Relaxed structures from a DFT study of Sr on Si's site in SiC (F-43m)

They can include metastable forms and reference structures, such as a clean host or a free molecule. Learned potentials proposed many of the starting structures, and made any amorphous part.

A periodic cell (C36Si35Sr, charge -2), relaxed in r2SCAN:
72
Lattice="0 -4.3567 8.7134 8.7134 0 4.3567 -4.3567 8.7134 0" pbc="T T T"
C -1.075 3.261 1.085
C 1.341 1.322 1.33
Si 2.226 0.041 2.216
Si 0.059 2.221 2.207
Si -2.174 4.356 2.17
Si 2.193 4.379 2.196
Si 0.002 6.54 2.18
C -1.07 1.099 3.23
C 1.098 -1.088 3.258
C 3.329 1.095 3.325
C 1.108 3.324 3.308
C -1.089 5.446 3.265
C 3.259 5.475 3.285
C 1.095 7.627 3.278
Si 0.007 0.022 4.314
Si -2.16 2.166 4.333
Si 6.5 2.23 4.308
Si 4.389 0.004 4.383
Si 2.199 2.194 4.362
Si 0.002 4.354 4.357
Si 4.337 4.397 4.363
Si -2.184 6.532 4.355
Si 2.138 6.505 4.414
C 3.27 -1.096 5.445
C 1.105 1.085 5.43
C -1.054 3.246 5.39
C -3.271 5.433 5.448
C 5.472 1.092 5.456
C 3.271 3.283 5.461
C 1.031 5.404 5.466
C 5.447 5.452 5.454
C 3.041 7.384 5.689
Si -0.045 -2.142 6.482
Si 2.18 -0.009 6.53
Si 0.005 2.159 6.519
Si 4.367 2.183 6.535
Si -2.155 4.298 6.494
Si -0.021 6.518 6.547
Si 6.509 -0.046 6.571
Si 2.163 4.352 6.555
Si 4.318 6.497 6.579
C -3.035 3.023 7.399
C 1.103 -1.116 7.617
C 5.383 -1.098 7.648
C -1.033 1.029 7.617
C 3.261 1.095 7.616
C 1.072 3.251 7.627
C 5.453 3.266 7.626
C -1.125 5.429 7.615
C 3.262 5.388 7.684
Si 6.51 -2.181 8.706
Si 0.026 -0.032 8.707
Si 4.354 0.006 8.709
Si -2.142 2.133 8.672
Si 2.176 2.177 8.721
Si 4.352 4.33 8.743
Si -0.041 4.351 8.692
Si 2.22 -2.149 8.755
C 7.627 -1.04 9.728
C 5.456 1.061 9.737
C 5.372 -3.269 9.752
C 3.297 -1.024 9.807
C 1.09 1.085 9.806
C -1.098 3.259 9.8
C 3.263 3.253 9.826
Si 4.352 -2.151 10.894
Si 6.539 0.007 10.864
Si 4.4 2.14 10.865
Si 2.129 4.402 10.854
C 7.37 -3.014 11.724
C 5.398 -1.017 11.981
Sr 8.699 -4.337 13.061

A periodic cell (C36Si35Sr, atomic moments summing to 1.3 μB), relaxed in r2SCAN:
72
Lattice="0 -4.3567 8.7134 8.7134 0 4.3567 -4.3567 8.7134 0" pbc="T T T"
C -1.086 3.259 1.092
C 1.355 1.338 1.369
Si 2.237 -0.003 2.247
Si 0.01 2.232 2.238
Si -2.185 4.351 2.189
Si 2.181 4.374 2.198
Si -0.003 6.527 2.189
C -1.083 1.095 3.246
C 1.093 -1.094 3.272
C 3.32 1.097 3.321
C 1.108 3.312 3.309
C -1.095 5.44 3.273
C 3.253 5.462 3.286
C 1.083 7.62 3.278
Si 0.007 0.022 4.326
Si 4.381 -0.003 4.387
Si 2.194 2.189 4.372
Si 6.469 2.235 4.358
Si 0.007 4.365 4.362
Si 4.332 4.387 4.372
Si -2.182 6.53 4.362
Si 2.157 6.525 4.401
C 3.266 -1.098 5.45
C 1.1 1.081 5.439
C -1.053 3.237 5.396
C 5.456 1.091 5.465
C 3.267 3.277 5.463
C -3.281 5.429 5.454
C 1.052 5.422 5.464
C 5.444 5.442 5.46
C 3.129 7.473 5.602
Si -0.026 -2.12 6.463
Si 2.18 -0.009 6.531
Si 0.011 2.159 6.526
Si 4.354 2.18 6.543
Si -2.127 4.326 6.464
Si -0.012 6.526 6.539
Si 6.526 -0.032 6.553
Si 2.168 4.357 6.55
Si 4.33 6.516 6.562
C -3.004 2.971 7.366
C 1.093 -1.121 7.624
C 5.402 -1.097 7.635
C -1.041 1.033 7.615
C 3.254 1.089 7.623
C 1.075 3.255 7.626
C 5.443 3.261 7.633
C -1.125 5.426 7.617
C 3.264 5.408 7.665
Sr 0.103 -4.244 8.589
Si 6.513 -2.182 8.697
Si 2.242 -2.129 8.729
Si 0.021 -0.03 8.72
Si 4.352 0.001 8.697
Si -2.127 2.101 8.72
Si 2.165 2.171 8.717
Si 6.54 2.167 8.695
Si -0.033 4.341 8.692
Si 4.343 4.332 8.729
C 7.609 -1.045 9.74
C 5.38 -3.264 9.754
C 3.295 -1.037 9.821
C 1.084 1.08 9.81
C 5.453 1.062 9.755
C -1.099 3.256 9.805
C 3.255 3.253 9.823
Si 4.348 2.11 10.849
Si 2.099 4.358 10.841
Si 4.355 -2.163 10.898
Si 6.531 0.004 10.877
C 7.329 -3.003 11.712
C 5.402 -1.03 11.98

A periodic cell (C36Si35Sr, charge +2, atomic moments summing to 1.3 μB), relaxed in r2SCAN:
72
Lattice="0 -4.3567 8.7134 8.7134 0 4.3567 -4.3567 8.7134 0" pbc="T T T"
C -1.08 3.263 1.083
C 1.355 1.337 1.345
Si 2.256 -0.014 2.247
Si 0.001 2.25 2.241
Si -2.176 4.356 2.187
Si 2.181 4.376 2.185
Si 0.004 6.525 2.178
C -1.075 1.094 3.241
C 1.095 -1.089 3.263
C 3.312 1.109 3.307
C 1.119 3.304 3.3
C -1.084 5.442 3.268
C 3.262 5.47 3.281
C 1.095 7.63 3.277
Si 0.011 0.021 4.335
Si -2.171 2.176 4.337
Si 4.372 0.004 4.378
Si 2.198 2.19 4.377
Si 6.463 2.263 4.361
Si -0.001 4.355 4.357
Si 4.337 4.379 4.366
Si -2.166 6.534 4.356
Si 2.106 6.47 4.36
C 3.271 -1.092 5.443
C 1.103 1.084 5.433
C 5.465 1.093 5.45
C -1.058 3.237 5.408
C -3.272 5.437 5.446
C 5.446 5.448 5.45
C 3.275 3.279 5.459
C 1.052 5.41 5.472
C 3.02 7.363 5.712
Si 0.008 -2.105 6.451
Si 2.188 0.003 6.524
Si 0.02 2.161 6.524
Si 4.356 2.188 6.544
Si -2.115 4.356 6.462
Si -0.018 6.53 6.534
Si 6.473 0.009 6.606
Si 2.169 4.338 6.552
Si 4.37 6.464 6.612
C -3.008 3.005 7.376
C 1.096 -1.108 7.617
C 5.399 -1.106 7.643
C -1.049 1.044 7.604
C 3.265 1.091 7.621
C 1.078 3.254 7.629
C 5.451 3.267 7.627
C -1.111 5.433 7.617
C 3.249 5.404 7.669
Si 6.514 -2.18 8.708
Si 2.248 -2.118 8.698
Si 0.022 -0.015 8.71
Si 4.348 0.007 8.705
Si -2.107 2.103 8.725
Si 2.171 2.171 8.71
Si -0.02 4.347 8.691
Si 4.356 4.334 8.726
C 7.612 -1.052 9.742
C 5.387 -3.255 9.765
C 3.287 -1.045 9.82
C 1.089 1.085 9.803
C 5.461 1.069 9.757
C -1.091 3.262 9.8
C 3.264 3.261 9.821
Si 4.346 2.108 10.831
Si 2.095 4.351 10.816
Si 4.354 -2.156 10.895
Si 6.539 0.005 10.869
C 7.35 -2.992 11.702
C 5.41 -1.031 11.967
Sr 8.684 -4.337 13.048

A periodic cell (C36Si35Sr, charge +2, atomic moments summing to 2.5 μB), relaxed in r2SCAN:
72
Lattice="0 -4.3567 8.7134 8.7134 0 4.3567 -4.3567 8.7134 0" pbc="T T T"
C -1.081 3.266 1.085
C 1.354 1.345 1.346
Si 2.256 -0.009 2.248
Si -0.001 2.252 2.241
Si -2.178 4.357 2.187
Si 2.181 4.376 2.185
Si 0 6.525 2.178
C -1.077 1.093 3.243
C 1.092 -1.087 3.261
C 3.313 1.108 3.308
C 1.117 3.306 3.3
C -1.087 5.443 3.268
C 3.264 5.469 3.279
C 1.091 7.628 3.274
Si 0.01 0.021 4.337
Si -2.171 2.178 4.338
Si 4.372 0.002 4.378
Si 2.196 2.19 4.374
Si 6.468 2.257 4.365
Si 0 4.356 4.356
Si 4.338 4.377 4.364
Si -2.167 6.536 4.355
Si 2.105 6.471 4.356
C 3.271 -1.092 5.444
C 1.103 1.085 5.433
C -1.057 3.24 5.406
C -3.27 5.438 5.444
C 5.444 5.451 5.447
C 5.461 1.092 5.452
C 3.273 3.279 5.457
C 1.051 5.412 5.47
C 3.011 7.364 5.71
Si 0.01 -2.109 6.455
Si 2.187 0.004 6.524
Si 0.019 2.162 6.523
Si 4.354 2.19 6.542
Si 2.167 4.339 6.55
Si -2.115 4.357 6.46
Si -0.017 6.529 6.536
Si 6.471 0.011 6.603
Si 4.365 6.464 6.611
C -3.008 3.004 7.368
C 1.097 -1.105 7.618
C 5.399 -1.105 7.643
C -1.047 1.044 7.604
C 3.265 1.092 7.619
C 1.078 3.255 7.628
C 5.449 3.268 7.626
C -1.113 5.434 7.619
C 3.248 5.403 7.668
Si 6.514 -2.181 8.707
Si 2.248 -2.115 8.699
Si 0.023 -0.015 8.711
Si 4.348 0.008 8.704
Si -2.106 2.102 8.721
Si 2.169 2.17 8.709
Si -0.018 4.348 8.692
Si 4.355 4.335 8.727
C 7.611 -1.056 9.746
C 5.391 -3.255 9.768
C 3.289 -1.043 9.818
C 1.089 1.085 9.804
C 5.461 1.068 9.755
C -1.094 3.265 9.799
C 3.263 3.259 9.817
Si 4.346 2.11 10.827
Si 2.101 4.348 10.822
Si 4.353 -2.156 10.895
Si 6.538 0.006 10.87
C 7.359 -3.002 11.714
C 5.414 -1.035 11.967
Sr 8.707 -4.355 13.066

A periodic cell (C36Si35Sr, charge -1, atomic moments summing to 0.7 μB), relaxed in r2SCAN:
72
Lattice="0 -4.3567 8.7134 8.7134 0 4.3567 -4.3567 8.7134 0" pbc="T T T"
C -1.068 3.252 1.087
C 1.309 1.27 1.298
Si 2.217 0.021 2.207
Si 0.063 2.202 2.213
Si -2.169 4.352 2.181
Si 2.191 4.37 2.198
Si 0.005 6.53 2.183
C -1.071 1.094 3.241
C 1.106 -1.099 3.269
C 3.321 1.086 3.317
C 1.108 3.31 3.306
C -1.08 5.437 3.272
C 3.263 5.463 3.285
C 1.107 7.623 3.286
Si 0.016 0.019 4.316
Si -2.158 2.166 4.342
Si 4.382 0 4.38
Si 2.199 2.186 4.365
Si 6.458 2.271 4.353
Si 0.007 4.346 4.366
Si 4.338 4.395 4.372
Si -2.171 6.527 4.358
Si 2.157 6.494 4.419
C 1.105 1.08 5.437
C -1.057 3.244 5.405
C 3.277 -1.1 5.451
C 5.479 1.083 5.455
C 3.276 3.274 5.462
C -3.264 5.426 5.455
C 1.043 5.405 5.466
C 5.456 5.44 5.46
C 3.088 7.405 5.667
Si 0.005 -2.101 6.442
Si 2.188 -0.009 6.532
Si 0.009 2.16 6.527
Si 4.369 2.179 6.541
Si -2.147 4.297 6.516
Si -0.01 6.517 6.547
Si 6.525 -0.05 6.578
Si 2.172 4.35 6.555
Si 4.339 6.502 6.573
C -3.066 3.058 7.45
C 1.103 -1.117 7.625
C 5.39 -1.093 7.644
C -1.042 1.039 7.625
C 3.267 1.091 7.621
C 1.082 3.252 7.631
C 5.458 3.26 7.63
C -1.112 5.431 7.618
C 3.274 5.392 7.677
Si 6.516 -2.178 8.685
Si 0.024 -0.021 8.71
Si 4.354 0.003 8.714
Si -2.15 2.145 8.693
Si 2.179 2.171 8.721
Si -0.036 4.344 8.692
Si 4.358 4.329 8.736
Si 2.219 -2.167 8.756
C 7.612 -1.04 9.732
C 5.452 1.069 9.748
C 5.379 -3.252 9.752
C 3.286 -1.034 9.806
C 1.096 1.081 9.81
C -1.083 3.254 9.809
C 3.273 3.251 9.83
Si 2.091 4.356 10.81
Si 4.333 -2.155 10.891
Si 6.537 0.025 10.867
Si 4.404 2.139 10.884
C 7.288 -2.927 11.634
C 5.397 -1.021 11.965
Sr 8.586 -4.246 12.974

A periodic cell (C36Si35Sr, charge +1, atomic moments summing to 1.9 μB), relaxed in r2SCAN:
72
Lattice="0 -4.3567 8.7134 8.7134 0 4.3567 -4.3567 8.7134 0" pbc="T T T"
Sr -4.296 8.644 0.068
C -1.086 3.27 1.078
C 1.369 1.366 1.359
Si 2.26 0.002 2.25
Si -0.004 2.262 2.232
Si -2.178 4.356 2.179
Si 0.001 6.534 2.176
C -1.075 1.097 3.236
C 1.091 -1.081 3.256
C 3.313 1.109 3.311
C 1.109 3.313 3.295
C -1.091 5.449 3.264
C 3.26 5.476 3.279
C 1.085 7.632 3.269
Si 0.001 0.018 4.337
Si 6.504 2.221 4.316
Si 4.377 0.009 4.377
Si 2.194 2.196 4.372
Si -0.005 4.358 4.352
Si 4.341 4.377 4.355
Si -2.177 6.537 4.356
Si 2.096 6.48 4.355
C 3.267 -1.086 5.44
C 1.099 1.091 5.429
C 5.459 1.1 5.449
C -1.063 3.245 5.4
C -3.278 5.442 5.438
C 5.44 5.455 5.446
C 3.267 3.286 5.454
C 1.042 5.415 5.463
C 2.991 7.349 5.728
Si 4.332 -2.178 6.534
Si -0.035 -2.145 6.491
Si 2.179 0.004 6.522
Si 0.015 2.164 6.518
Si 4.353 2.191 6.534
Si 2.162 4.343 6.549
Si -2.125 4.361 6.451
Si 6.463 0.014 6.597
Si 4.358 6.463 6.615
C -2.995 2.989 7.347
C 1.095 -1.101 7.612
C 5.397 -1.103 7.645
C -1.048 1.044 7.604
C 3.26 1.096 7.615
C 1.071 3.259 7.623
C 5.445 3.27 7.621
C -1.118 5.434 7.613
C 3.249 5.402 7.67
Si 6.513 -2.181 8.72
Si 2.244 -2.106 8.696
Si 0.021 -0.018 8.705
Si 4.346 0.008 8.702
Si -2.105 2.1 8.713
Si 2.167 2.178 8.708
Si 6.539 2.177 8.687
Si 4.35 4.333 8.73
Si -0.02 4.359 8.695
C 7.628 -1.055 9.747
C 5.39 -3.27 9.767
C 3.291 -1.04 9.814
C 1.085 1.091 9.8
C 5.457 1.064 9.751
C -1.099 3.267 9.794
C 3.256 3.261 9.814
Si 4.344 2.114 10.817
Si 4.365 -2.156 10.895
Si 2.18 0.026 10.894
Si 6.539 -0.007 10.868
Si 2.136 4.394 10.858
C 7.437 -3.08 11.787
C 5.413 -1.035 11.982

A periodic cell (C72Si71Sr, charge -2), relaxed in r2SCAN:
144
Lattice="-8.7134 -6.535 6.535 -8.7134 -6.535 -6.535 8.7134 -6.535 6.535" pbc="T T T"
Si -6.499 -6.484 -4.32
C -7.63 -7.616 -3.276
C -5.394 -5.434 -3.212
Si -8.716 -10.914 -2.154
Si -4.366 -10.875 -2.194
Si -10.9 -8.724 -2.172
Si -6.546 -8.701 -2.186
Si -4.339 -6.526 -2.156
C -5.439 -11.976 -1.093
C -11.991 -9.805 -1.085
C -7.619 -9.807 -1.086
C -3.323 -9.741 -1.1
C -9.797 -7.63 -1.092
C -5.466 -7.604 -1.089
C -3.251 -5.446 -1.075
Si -8.715 -13.067 -0.001
Si -4.343 -13.067 -0.001
Si -10.904 -10.893 0
Si -6.526 -10.893 -0.003
Si -2.218 -10.848 -0.049
Si -8.715 -8.72 -0.002
Si -4.378 -8.686 -0.008
Si -0.001 -8.719 -0.002
Si -6.558 -6.532 -0.003
Si -2.16 -6.532 -0.002
Si -4.378 -4.378 0.004
Si -0.002 -4.345 -0.001
Si -2.217 -2.215 0.045
C -11.992 -11.977 1.089
C -7.619 -11.994 1.073
C -3.259 -11.982 1.083
C -9.809 -9.808 1.083
C -5.439 -9.804 1.082
C -1.086 -9.804 1.082
C -7.633 -7.63 1.088
C -3.251 -7.618 1.071
C 1.081 -7.621 1.096
C -5.467 -5.46 1.085
C -1.085 -5.442 1.096
C -3.323 -3.322 1.096
C 1.082 -3.26 1.083
C 1.329 -11.734 1.329
C -1.331 -1.33 1.33
Si -10.904 -13.065 2.173
Si -6.526 -13.07 2.174
Si -2.218 -13.115 2.216
Si -13.065 -10.875 2.19
Si -8.714 -10.915 2.151
Si -4.345 -10.897 2.169
Si 0.043 -10.85 2.214
Si -10.883 -8.703 2.183
Si -6.531 -8.725 2.168
Si -2.171 -8.716 2.167
Si 2.183 -8.703 2.189
Si -4.34 -6.538 2.152
Si -0.002 -6.532 2.185
Si -2.188 -4.362 2.19
Si 2.167 -4.348 2.168
Si -0.046 -2.214 2.216
C -7.628 -9.857 3.208
C -5.395 -7.63 3.208
C -11.99 -14.151 3.261
C -7.62 -14.153 3.258
C -3.322 -14.165 3.323
C -9.809 -11.983 3.258
C -5.439 -11.984 3.262
C -1.086 -11.983 3.26
C -11.969 -9.792 3.274
C -3.255 -9.807 3.258
C 1.085 -9.742 3.322
C -9.8 -7.617 3.272
C -1.097 -7.616 3.273
C 3.273 -7.616 3.27
C -3.278 -5.449 3.27
C 1.093 -5.447 3.274
C -1.089 -3.322 3.323
C 3.252 -3.257 3.258
Si -10.9 -15.238 4.341
Si -8.714 -13.068 4.346
Si -0.001 -13.067 4.345
Si -6.53 -10.897 4.341
Si -2.171 -10.898 4.348
Si -8.671 -8.751 4.317
Si -4.352 -8.725 4.34
Si -6.499 -6.581 4.316
Si -6.545 -15.252 4.364
Si -4.378 -13.073 4.379
Si -10.884 -10.883 4.363
Si 2.183 -10.875 4.362
Si -0.002 -8.684 4.381
Si 4.368 -8.703 4.362
Si -2.191 -6.534 4.359
Si 2.187 -6.531 4.359
Si -4.372 -4.362 4.363
C -10.047 -18.268 5.2
C -7.386 -7.866 5.202
C -7.63 -16.34 5.449
C -9.797 -14.157 5.436
C -7.632 -11.977 5.436
C -3.25 -11.996 5.447
C 1.08 -11.969 5.442
C -5.394 -9.857 5.436
C -9.8 -9.795 5.449
C -1.097 -9.793 5.448
C 3.274 -9.795 5.45
C -3.279 -7.624 5.441
C 5.454 -7.617 5.448
C -5.458 -5.448 5.448
C -5.465 -14.155 5.461
C 1.093 -7.607 5.46
C -1.097 -5.458 5.459
Sr -8.716 -19.599 6.531
Si -4.338 -15.221 6.54
Si -6.556 -13.068 6.533
Si -2.16 -13.069 6.533
Si -4.339 -10.914 6.527
Si -0.002 -10.881 6.533
Si -6.5 -8.751 6.487
Si -2.192 -8.707 6.53
Si 2.187 -8.707 6.535
Si -4.374 -6.533 6.533
Si -6.499 -17.384 6.579
C -5.394 -16.277 7.631
C -3.25 -14.14 7.621
C -5.466 -11.981 7.606
C -1.084 -11.97 7.623
C -3.278 -9.796 7.616
C 1.092 -9.792 7.617
C -5.458 -7.618 7.618
C -1.097 -7.607 7.607
C 3.274 -7.624 7.624
Si -4.378 -13.062 8.687
Si -0.002 -13.068 8.721
Si -2.187 -10.876 8.703
Si 2.166 -10.898 8.718
Si -4.371 -8.704 8.704
Si -0.003 -8.685 8.685
Si 4.348 -8.724 8.725
C -3.323 -11.97 9.743
C -1.089 -9.743 9.743
C 1.083 -11.984 9.806
C 3.252 -9.807 9.808
Si -2.219 -13.02 10.85
Si -0.046 -10.849 10.851

A periodic cell (C72Si71Sr, atomic moments summing to 1.3 μB), relaxed in r2SCAN:
144
Lattice="-8.7134 -6.535 6.535 -8.7134 -6.535 -6.535 8.7134 -6.535 6.535" pbc="T T T"
Si -6.467 -6.53 -4.273
C -7.631 -7.619 -3.276
C -5.398 -5.423 -3.217
Si -10.897 -8.715 -2.182
Si -6.544 -8.711 -2.181
Si -4.337 -6.532 -2.153
C -14.174 -11.978 -1.09
C -11.988 -9.8 -1.09
C -7.625 -9.805 -1.091
C -3.31 -9.754 -1.101
C -9.799 -7.625 -1.096
C -5.463 -7.61 -1.092
C -3.256 -5.443 -1.079
Sr -17.225 -13.048 -0.021
Si -10.899 -10.889 -0.006
Si -6.53 -10.894 -0.011
Si -2.217 -10.865 -0.041
Si -8.716 -8.716 -0.007
Si -4.373 -8.695 -0.012
Si -0.004 -8.708 0
Si -6.55 -6.531 -0.006
Si -2.164 -6.53 -0.005
Si -4.371 -4.365 0.001
Si -2.209 -2.192 0.027
C -11.992 -11.974 1.086
C -7.621 -11.989 1.072
C -3.269 -11.978 1.081
C -9.81 -9.802 1.081
C -5.443 -9.804 1.075
C -1.092 -9.802 1.081
C -7.63 -7.627 1.083
C -3.255 -7.62 1.068
C 1.083 -7.618 1.091
C -5.462 -5.453 1.082
C -1.084 -5.44 1.088
C -3.305 -3.303 1.088
C 1.084 -3.261 1.08
C -1.268 -1.259 1.255
C 1.385 -11.671 1.394
Si -8.721 -10.916 2.145
Si -6.53 -8.724 2.15
Si -4.333 -6.529 2.142
Si -10.9 -13.065 2.17
Si -6.53 -13.071 2.167
Si -2.21 -13.1 2.189
Si -13.054 -10.873 2.188
Si -4.352 -10.896 2.165
Si -0.017 -10.814 2.249
Si -10.893 -8.703 2.174
Si -2.181 -8.709 2.169
Si 2.183 -8.686 2.189
Si -0.004 -6.528 2.181
Si -2.184 -4.355 2.178
Si 2.169 -4.355 2.174
Si -0.046 -2.204 2.2
C -7.617 -9.848 3.211
C -5.397 -7.638 3.207
C -7.625 -14.151 3.256
C -3.305 -14.16 3.301
C -11.991 -14.148 3.259
C -9.81 -11.98 3.258
C -5.442 -11.985 3.256
C -1.092 -11.98 3.259
C -11.972 -9.791 3.27
C -3.26 -9.807 3.255
C 1.095 -9.746 3.313
C -9.803 -7.615 3.265
C -1.097 -7.616 3.267
C 3.272 -7.611 3.266
C -3.275 -5.445 3.264
C 1.09 -5.446 3.268
C -1.091 -3.306 3.304
C 3.254 -3.258 3.256
Si -10.902 -15.237 4.345
Si -6.542 -15.241 4.349
Si -8.716 -13.068 4.345
Si -6.529 -10.91 4.336
Si -8.729 -8.783 4.279
Si -4.339 -8.723 4.338
Si -6.462 -6.533 4.263
Si -4.358 -4.347 4.346
Si 4.347 -4.344 4.343
Si -4.37 -13.072 4.364
Si -0.003 -13.063 4.351
Si -10.893 -10.888 4.357
Si -2.179 -10.893 4.352
Si 2.182 -10.872 4.374
Si -0.009 -8.68 4.381
Si 4.362 -8.701 4.359
Si -2.186 -6.529 4.354
Si 2.183 -6.527 4.356
Si -0.003 -4.372 4.37
C -7.328 -7.929 5.136
C -10.003 -18.321 5.252
C -7.632 -16.336 5.445
C -9.799 -14.157 5.436
C -7.63 -11.978 5.434
C -3.256 -11.992 5.442
C 1.082 -11.971 5.441
C -5.397 -9.853 5.421
C -9.804 -9.797 5.442
C -1.097 -9.793 5.444
C 3.271 -9.793 5.448
C -3.279 -7.619 5.44
C 5.446 -7.618 5.441
C 3.272 -5.441 5.439
C -5.461 -14.153 5.452
C 1.093 -7.608 5.453
C -1.096 -5.451 5.451
Si -6.463 -17.332 6.534
Si -4.333 -15.212 6.528
Si -6.55 -13.065 6.531
Si -2.162 -13.064 6.53
Si -8.716 -10.887 6.526
Si -4.335 -10.916 6.531
Si -0.002 -10.88 6.531
Si -6.467 -8.796 6.528
Si -2.187 -8.705 6.529
Si 2.184 -8.704 6.535
Si -4.361 -6.529 6.531
Si -0.004 -6.531 6.529
Si 4.363 -6.532 6.529
C -5.396 -16.276 7.637
C -3.254 -14.138 7.618
C -5.461 -11.978 7.608
C -1.084 -11.97 7.621
C -3.277 -9.793 7.613
C 1.089 -9.793 7.616
C -5.462 -7.615 7.615
C -1.097 -7.608 7.608
C 3.272 -7.623 7.621
Si -4.371 -13.057 8.694
Si -0.002 -13.068 8.708
Si -2.186 -10.878 8.701
Si 2.172 -10.885 8.707
Si -4.361 -8.712 8.712
Si -0.004 -8.689 8.688
Si 4.354 -8.716 8.714
C -3.308 -11.969 9.754
C 1.082 -11.979 9.803
C -1.094 -9.752 9.753
C 3.257 -9.801 9.801
Si -2.216 -13.029 10.865
Si -0.051 -10.851 10.852

A periodic cell (C72Si71Sr, charge +2, atomic moments summing to 1.3 μB), relaxed in r2SCAN:
144
Lattice="-8.7134 -6.535 6.535 -8.7134 -6.535 -6.535 8.7134 -6.535 6.535" pbc="T T T"
Si -8.705 -8.782 -4.287
Si -6.469 -6.542 -4.287
C -7.628 -7.62 -3.269
C -5.41 -5.427 -3.227
Si -8.711 -10.914 -2.154
Si -10.899 -8.722 -2.162
Si -6.536 -8.716 -2.17
Si -4.34 -6.533 -2.158
C -5.442 -11.977 -1.091
C -11.99 -9.804 -1.084
C -7.623 -9.806 -1.087
C -3.311 -9.755 -1.109
C -9.8 -7.628 -1.091
C -5.46 -7.61 -1.09
C -3.258 -5.443 -1.08
Si -10.898 -10.893 -0.001
Si -6.533 -10.893 -0.002
Si -2.253 -10.813 0.006
Si -8.715 -8.718 -0.001
Si -4.378 -8.688 0
Si -0.002 -8.701 -0.002
Si -6.551 -6.531 -0.002
Si -2.168 -6.532 -0.001
Si -4.377 -4.375 -0.003
Si -0.001 -4.363 -0.001
Si -2.248 -2.248 -0.009
C -11.989 -11.977 1.088
C -7.621 -11.989 1.079
C -3.263 -11.98 1.085
C -9.806 -9.806 1.085
C -5.441 -9.804 1.081
C -1.089 -9.801 1.085
C -7.63 -7.626 1.088
C -3.259 -7.621 1.077
C 1.083 -7.622 1.093
C -5.46 -5.453 1.087
C -1.088 -5.442 1.093
C -3.308 -3.306 1.105
C 1.085 -3.265 1.087
C 1.346 -11.721 1.349
C -1.347 -1.347 1.349
Si -10.899 -13.066 2.172
Si -6.532 -13.069 2.173
Si -2.248 -13.059 2.248
Si -13.057 -10.882 2.185
Si -8.72 -10.915 2.152
Si -4.361 -10.884 2.182
Si -0.012 -10.819 2.248
Si -10.895 -8.717 2.168
Si -6.533 -8.721 2.158
Si -2.183 -8.701 2.182
Si 2.182 -8.692 2.187
Si -4.341 -6.531 2.155
Si -0.002 -6.532 2.184
Si -2.186 -4.372 2.187
Si 2.177 -4.364 2.182
C -7.615 -9.842 3.224
C -5.411 -7.639 3.224
C -7.624 -14.154 3.26
C -3.307 -14.174 3.306
C -11.99 -14.15 3.261
C -9.807 -11.982 3.261
C -5.441 -11.985 3.262
C -1.088 -11.98 3.265
C -11.974 -9.796 3.27
C -3.26 -9.804 3.262
C 1.098 -9.757 3.307
C -9.802 -7.619 3.268
C -1.094 -7.618 3.271
C 3.272 -7.615 3.27
C -3.277 -5.45 3.27
C 1.089 -5.447 3.272
C -1.102 -3.308 3.309
C 3.255 -3.26 3.262
Si -10.9 -15.225 4.344
Si -6.536 -15.237 4.35
Si -8.715 -13.068 4.348
Si -10.895 -10.898 4.35
Si -6.531 -10.908 4.345
Si -8.724 -8.783 4.285
Si -4.344 -8.719 4.347
Si -6.469 -6.525 4.285
Si 4.337 -4.346 4.347
Si -4.377 -13.066 4.376
Si -0.002 -13.068 4.364
Si -2.182 -10.884 4.364
Si 2.181 -10.879 4.373
Si -0.007 -8.685 4.38
Si 4.352 -8.716 4.35
Si -2.186 -6.533 4.359
Si 2.181 -6.532 4.359
Si -4.356 -4.349 4.35
C -10.075 -18.242 5.173
C -7.367 -7.884 5.187
C -7.63 -16.337 5.446
C -9.801 -14.156 5.439
C -7.63 -11.978 5.439
C -3.258 -11.99 5.445
C 1.083 -11.973 5.443
C -9.802 -9.8 5.447
C -5.409 -9.842 5.428
C -1.094 -9.794 5.448
C -3.277 -7.622 5.443
C 5.45 -7.619 5.446
C -5.454 -5.446 5.446
C -5.459 -14.157 5.455
C 3.272 -9.796 5.45
C 1.092 -7.612 5.454
C -1.097 -5.453 5.454
Si -6.468 -17.354 6.525
Si -4.34 -15.224 6.533
Si -6.549 -13.068 6.533
Si -2.168 -13.069 6.533
Si -4.341 -10.912 6.534
Si -0.002 -10.882 6.533
Si -6.469 -8.783 6.543
Si -2.186 -8.706 6.532
Si 2.181 -8.707 6.534
Si -4.355 -6.533 6.534
Si -0.003 -6.532 6.533
Si 4.35 -6.532 6.533
C -5.41 -16.294 7.639
C -3.258 -14.146 7.623
C -5.46 -11.979 7.612
C -1.088 -11.974 7.622
C -3.277 -9.796 7.615
C 1.089 -9.794 7.619
C -5.453 -7.621 7.621
C -1.098 -7.612 7.612
C 3.272 -7.622 7.623
Si -4.378 -13.069 8.689
Si -0.002 -13.068 8.703
Si -2.186 -10.879 8.691
Si 2.177 -10.883 8.703
Si -4.356 -8.716 8.716
Si 0.001 -8.684 8.685
Si 4.338 -8.718 8.72
C -3.31 -11.96 9.757
C 1.084 -11.98 9.803
C -1.104 -9.755 9.756
C 3.256 -9.804 9.805
Si -2.253 -13.075 10.815
Si 0.005 -10.814 10.815
Sr -0.014 -13.054 13.055
